Relaxed structures: Ti3Ir2NiIn2Al

Films of Ti3Ir2NiIn2Al with (010) faces were cut to different thicknesses. Each has the bulk's composition, and bare surfaces. Indices refer to the conventional cell of the ordered crystal (Amm2). The in-plane lattice was held at the bulk's, and all atoms relaxed.

Ti3Ir2NiIn2Al (Amm2), relaxed in PBEsol:
{"group": "Amm2", "cell": {"a": 3.031, "b": 12.647, "c": 7.332}, "sites": [["Al", "2b", 0.5, 0, 0.322], ["In", "4e", 0.5, 0.1326, 0.7309], ["Ir", "4e", 0.5, 0.1625, 0.1049], ["Ni", "2a", 0, 0, 0.5683], ["Ti", "2a", 0, 0, 0.9979], ["Ti", "4d", 0, 0.192, 0.3964]]}

Ti3Ir2NiIn2Al (Amm2), relaxed in r2SCAN+rVV10:
{"group": "Amm2", "cell": {"a": 3.055, "b": 12.656, "c": 7.332}, "sites": [["Al", "2b", 0.5, 0, 0.3233], ["In", "4e", 0.5, 0.1319, 0.7303], ["Ir", "4e", 0.5, 0.1625, 0.1054], ["Ni", "2a", 0, 0, 0.5675], ["Ti", "2a", 0, 0, 0.9991], ["Ti", "4d", 0, 0.192, 0.3956]]}

The (010) surface of Ti3Ir2NiIn2Al (Amm2), 6.3 Å film, relaxed in r2SCAN:
9
Lattice="7.3457 0 0 0 3.07 0 0 0 17.8574" pbc="T T F"
Ti 0.852 0 6.701
In 5.636 1.535 6.91
Ir 2.824 1.535 7.031
Ti 3.783 0 8.929
Ni 6.8 0 8.929
Al 1.26 1.535 8.929
Ir 2.824 1.535 10.826
In 5.636 1.535 10.948
Ti 0.852 0 11.157

The (010) surface of Ti3Ir2NiIn2Al (Amm2), 6.3 Å film, relaxed in PBEsol:
9
Lattice="7.3321 0 0 0 3.0314 0 0 0 17.8574" pbc="T T F"
Ti 0.853 0 6.706
In 5.626 1.516 6.898
Ir 2.834 1.516 7.036
Ti 3.776 0 8.929
Ni 6.757 0 8.929
Al 1.252 1.516 8.929
Ir 2.834 1.516 10.822
In 5.626 1.516 10.959
Ti 0.853 0 11.152

The (010) surface of Ti3Ir2NiIn2Al (Amm2), 6.3 Å film, relaxed in r2SCAN+rVV10:
9
Lattice="7.3316 0 0 0 3.0546 0 0 0 17.8574" pbc="T T F"
Ti 0.85 0 6.696
In 5.626 1.527 6.911
Ir 2.823 1.527 7.034
Ti 3.782 0 8.929
Ni 6.774 0 8.929
Al 1.254 1.527 8.929
Ir 2.823 1.527 10.823
In 5.626 1.527 10.947
Ti 0.85 0 11.162

The (010) surface of Ti3Ir2NiIn2Al (Amm2), 12.6 Å film, relaxed in r2SCAN:
18
Lattice="7.3457 0 0 0 3.07 0 0 0 24.1812" pbc="T T F"
Ti 0.834 0 6.749
In 5.588 1.535 6.791
Ir 2.81 1.535 7.037
Ni 6.806 0 8.747
Ti 3.719 0 8.87
Al 1.255 1.535 9.06
In 5.719 1.535 10.514
Ir 2.934 1.535 10.997
Ti 0.801 0 11.472
Ti 4.474 0 12.709
Ir 6.607 1.535 13.185
In 2.047 1.535 13.667
Al 4.928 1.535 15.121
Ti 0.046 0 15.311
Ni 3.133 0 15.434
Ir 6.483 1.535 17.144
Ti 4.507 0 17.432
In 1.915 1.535 17.39

The (010) surface of Ti3Ir2NiIn2Al (Amm2), 12.6 Å film, relaxed in PBEsol:
18
Lattice="7.3321 0 0 0 3.0314 0 0 0 24.1812" pbc="T T F"
Ti 0.831 0 6.764
In 5.573 1.516 6.786
Ir 2.809 1.516 7.051
Ni 6.78 0 8.747
Ti 3.732 0 8.88
Al 1.263 1.516 9.071
In 5.702 1.516 10.531
Ir 2.933 1.516 11.006
Ti 0.788 0 11.469
Ti 4.454 0 12.713
Ir 6.599 1.516 13.175
In 2.035 1.516 13.65
Al 4.929 1.516 15.11
Ti 0.066 0 15.301
Ni 3.114 0 15.434
Ir 6.475 1.516 17.13
Ti 4.497 0 17.418
In 1.907 1.516 17.395

The (010) surface of Ti3Ir2NiIn2Al (Amm2), 12.6 Å film, relaxed in r2SCAN+rVV10:
18
Lattice="7.3316 0 0 0 3.0546 0 0 0 24.1812" pbc="T T F"
Ti 0.828 0 6.752
In 5.576 1.527 6.801
Ir 2.806 1.527 7.046
Ni 6.787 0 8.754
Ti 3.722 0 8.878
Al 1.255 1.527 9.065
In 5.707 1.527 10.523
Ir 2.931 1.527 11.001
Ti 0.795 0 11.469
Ti 4.461 0 12.712
Ir 6.597 1.527 13.18
In 2.042 1.527 13.658
Al 4.921 1.527 15.117
Ti 0.056 0 15.303
Ni 3.121 0 15.427
Ir 6.472 1.527 17.136
Ti 4.494 0 17.43
In 1.91 1.527 17.38

The (010) surface of Ti3Ir2NiIn2Al (Amm2), 19.0 Å film, relaxed in r2SCAN:
27
Lattice="7.3457 0 0 0 3.07 0 0 0 30.5051" pbc="T T F"
Ti 0.822 0 6.746
In 5.585 1.535 6.801
Ir 2.803 1.535 7.024
Ni 6.802 0 8.763
Ti 3.708 0 8.867
Al 1.252 1.535 9.042
In 5.687 1.535 10.525
Ir 2.924 1.535 10.976
Ti 0.771 0 11.424
Ti 4.473 0 12.789
Ir 6.594 1.535 13.183
In 2.017 1.535 13.593
Ti 0.007 0 15.253
Ni 3.205 0 15.253
Al 4.987 1.535 15.253
In 2.017 1.535 16.913
Ir 6.594 1.535 17.322
Ti 4.473 0 17.716
Ti 0.771 0 19.081
Ir 2.924 1.535 19.529
In 5.687 1.535 19.98
Al 1.252 1.535 21.463
Ti 3.708 0 21.638
Ni 6.802 0 21.742
Ir 2.803 1.535 23.482
In 5.585 1.535 23.704
Ti 0.822 0 23.759

The (010) surface of Ti3Ir2NiIn2Al (Amm2), 19.0 Å film, relaxed in PBEsol:
27
Lattice="7.3321 0 0 0 3.0314 0 0 0 30.5051" pbc="T T F"
Ti 0.824 0 6.773
In 5.57 1.516 6.8
Ir 2.806 1.516 7.049
Ni 6.775 0 8.768
Ti 3.721 0 8.892
Al 1.26 1.516 9.069
In 5.676 1.516 10.551
Ir 2.931 1.516 10.994
Ti 0.755 0 11.437
Ti 4.45 0 12.799
Ir 6.582 1.516 13.188
In 2.001 1.516 13.586
Ti 0.019 0 15.253
Ni 3.187 0 15.253
Al 4.985 1.516 15.253
In 2.001 1.516 16.919
Ir 6.582 1.516 17.317
Ti 4.45 0 17.706
Ti 0.755 0 19.068
Ir 2.931 1.516 19.511
In 5.676 1.516 19.954
Al 1.26 1.516 21.437
Ti 3.721 0 21.613
Ni 6.775 0 21.737
Ir 2.806 1.516 23.456
Ti 0.824 0 23.732
In 5.57 1.516 23.706

The (010) surface of Ti3Ir2NiIn2Al (Amm2), 19.0 Å film, relaxed in r2SCAN+rVV10:
27
Lattice="7.3316 0 0 0 3.0546 0 0 0 30.5051" pbc="T T F"
Ti 0.817 0 6.757
In 5.572 1.527 6.817
Ir 2.799 1.527 7.04
Ni 6.783 0 8.775
Ti 3.712 0 8.883
Al 1.252 1.527 9.056
In 5.677 1.527 10.54
Ir 2.922 1.527 10.989
Ti 0.766 0 11.433
Ti 4.458 0 12.795
Ir 6.583 1.527 13.186
In 2.01 1.527 13.595
Ti 0.014 0 15.253
Ni 3.195 0 15.253
Al 4.979 1.527 15.253
In 2.01 1.527 16.91
Ir 6.583 1.527 17.319
Ti 4.458 0 17.71
Ti 0.766 0 19.072
Ir 2.922 1.527 19.516
In 5.677 1.527 19.965
Al 1.252 1.527 21.449
Ti 3.712 0 21.622
Ni 6.783 0 21.73
Ir 2.799 1.527 23.465
Ti 0.817 0 23.748
In 5.572 1.527 23.688
